Tetragonal TaPt14Cu from first principles

The starting structure is a calculated one from the Alexandria database (agm005760364).

Method
The geometry is from r2SCAN (our DFT code, 500 eV cutoff) under symmetry constraints. Values from PBEsol (our DFT code), the machine-learned potential PET-OMat-S and the hybrid HSE06 (our DFT code) follow a separate relaxation.

Computing times, on virtual CPUs of a shared AMD EPYC server
Method | k-points | One run
r2SCAN (our DFT code) | 6×6×4 | 72 s on 2 CPUs
r2SCAN (VASP) | 6×6×4 | not given
PBEsol (our DFT code) | 6×6×4 | 78 s on 1 CPU
MN15-L (VASP) | 6×6×4 | not given
r2SCAN+SOC (our DFT code) | 6×6×4 | 65 s on 8 CPUs
HSE06 (our DFT code) | 6×6×4 | 66 s on 12 CPUs
HSE12 (our DFT code) | 6×6×4 | 74 s on 12 CPUs
PET-OMat-S | n/a | under 1 s on 1 CPU
One run is the wall time to compute the 16-atom cell from scratch, at fixed geometry with those k-points, plus any analysis of its bands, orbitals and charges, which differs between methods.

HSE06 tends to make a metal's bands too wide and its moments too large, so a GGA is often nearer to measurement. The density of states is a broadened average over interpolated bands, and can be 20% or more from the value at the Fermi level itself.

Structure
Tetragonal, P4/mmm (No. 123), with a = 5.538 Å, c = 7.921 Å
Cu 1c (1/2, 1/2, 0)
Ta 1a (0, 0, 0)
Pt 1b (0, 0, 1/2), 1d (1/2, 1/2, 1/2), 2e (0, 1/2, 1/2), 2f (0, 1/2, 0), 8r (0.250, 0.250, 0.242)

Properties
Method | Formation energy (eV/atom) | Bulk modulus (GPa) | Density of states within 0.4 eV of E_F (states/eV per atom) | Shear modulus (GPa)
r2SCAN | −0.247 | n/a | 1.01 | n/a
PBEsol | −0.228 | 280 | 1.07 | 90
PET-OMat-S | −0.241 | 239 | n/a | 69
HSE06 | −0.300 | 266 | 0.74 | 73

Stability
At 0 K, PBEsol finds no imaginary vibration at the zone centre.